Relaxed structures: HfZr3O8

Biaxial strain was applied to HfZr3O8 in the (001) plane. Positive strain is tensile. The atoms and the rest of the lattice relaxed, so that the only stress is the imposed one.

HfZr3O8 (P-4m2), relaxed in PBE (GPAW):
{"group": "P-4m2", "cell": {"a": 3.61, "c": 10.513}, "sites": [["Hf", "1a", 0, 0, 0], ["O", "2g", 0, 0.5, 0.1523], ["O", "2g", 0, 0.5, 0.4029], ["O", "2g", 0, 0.5, 0.6531], ["O", "2g", 0, 0.5, 0.9028], ["Zr", "1d", 0, 0, 0.5], ["Zr", "2f", 0.5, 0.5, 0.2498]]}

HfZr3O8 (P-4m2), -0.8% biaxial strain in the (001) plane, relaxed in PBE (GPAW):
{"group": "P-4m2", "cell": {"a": 3.581, "c": 10.549}, "sites": [["Hf", "1a", 0, 0, 0], ["O", "2g", 0, 0.5, 0.1518], ["O", "2g", 0, 0.5, 0.4024], ["O", "2g", 0, 0.5, 0.6526], ["O", "2g", 0, 0.5, 0.9022], ["Zr", "1d", 0, 0, 0.5], ["Zr", "2f", 0.5, 0.5, 0.2498]]}

HfZr3O8 (P-4m2), +0.8% biaxial strain in the (001) plane, relaxed in PBE (GPAW):
{"group": "P-4m2", "cell": {"a": 3.638, "c": 10.48}, "sites": [["Hf", "1a", 0, 0, 0], ["O", "2g", 0, 0.5, 0.1529], ["O", "2g", 0, 0.5, 0.4035], ["O", "2g", 0, 0.5, 0.6537], ["O", "2g", 0, 0.5, 0.9034], ["Zr", "1d", 0, 0, 0.5], ["Zr", "2f", 0.5, 0.5, 0.2498]]}

HfZr3O8 (P-4m2), +1.6% biaxial strain in the (001) plane, relaxed in PBE (GPAW):
{"group": "P-4m2", "cell": {"a": 3.667, "c": 10.451}, "sites": [["Hf", "1a", 0, 0, 0], ["O", "2g", 0, 0.5, 0.1536], ["O", "2g", 0, 0.5, 0.4042], ["O", "2g", 0, 0.5, 0.6544], ["O", "2g", 0, 0.5, 0.9042], ["Zr", "1d", 0, 0, 0.5], ["Zr", "2f", 0.5, 0.5, 0.2498]]}

HfZr3O8 (P-4m2), +1.6% biaxial strain in the (001) plane, other dimensions held, relaxed in PBE (GPAW):
{"group": "P-4m2", "cell": {"a": 3.667, "c": 10.513}, "sites": [["Hf", "1a", 0, 0, 0], ["O", "2g", 0, 0.5, 0.1545], ["O", "2g", 0, 0.5, 0.4052], ["O", "2g", 0, 0.5, 0.6554], ["O", "2g", 0, 0.5, 0.9051], ["Zr", "1d", 0, 0, 0.5], ["Zr", "2f", 0.5, 0.5, 0.2497]]}
